Magnetic moments of Sc3V2Si3 (P63/mcm)

The starting structure is Materials Project mp-1208991.

Method
VASP relaxed the atoms and the lattice in PBE, with PBE PAW potentials (Si, Sc_sv, V_pv), a 520 eV cutoff, Gaussian smearing of 0.1 eV and 4×4×5 k-points along the computed cell's own vectors. The spins are collinear and spin–orbit coupling is left out, so no moment has an orbital part. An atom's moment is the part within a sphere round it, so the atoms' moments needn't add up to the cell's.

Computing times, on virtual CPUs of a shared Intel Xeon server
Method | k-points | Work | Runs | Total CPU time
PBE (VASP) | 4×4×5 | 1 cell of 16 atoms, relaxed | 4 | 39 min
A total includes any relaxation, mostly from another method's geometry, and further runs for band edges, spin states, other properties or references, whose cells and meshes can differ.

The PBE formation energy is against the pure elements, each relaxed by the same method, and has no fitted corrections. In a test on known compounds, such values lay typically 0.05 eV per atom from measured enthalpies, and over 0.18 in one case of ten. It doesn't show whether the crystal is stable against other compounds.

Structure
The crystal is hexagonal (P63/mcm). Its 16-atom cell in POSCAR format:
Sc3V2Si3
1.0
7.6487 0 0
-3.8243 6.624 0
0 0 5.1806
Si Sc V
6 6 4
Direct
0 0.4069 0.25
0 0.5931 0.75
0.5931 0.5931 0.25
0.4069 0.4069 0.75
0.4069 0 0.25
0.5931 0 0.75
0 0.7564 0.25
0 0.2436 0.75
0.2436 0.2436 0.25
0.7564 0.7564 0.75
0.7564 0 0.25
0.2436 0 0.75
0.6667 0.3333 0
0.3333 0.6667 0
0.3333 0.6667 0.5
0.6667 0.3333 0.5

Spin moments in μB, in the same order of atoms:
PBE: 0.00 0.00 0.00 0.00 0.00 0.00 0.00 0.00 0.00 0.00 0.00 0.00 0.00 0.00 0.00 0.00

Results
Net spin moment of the 16-atom cell: PBE gives 0.00 μB
Formation energy: PBE gives −0.675 eV/atom
Volume: PBE gives 16.40 Å³ per atom

In PBE the state given has no atom with a moment of 0.1 μB or more, and no gap or one of under 0.1 eV. Its spins started with sizes of 2.5 μB on V. The crystal was first relaxed from a start with parallel spins, and two other patterns of signs were then tried at that geometry. Both ended with much the same moments as the first. An order that wasn't tried may lie lower. The relaxation kept the symmetry of the atoms and their starting spins. Any distortions of under 0.02 Å were then averaged out.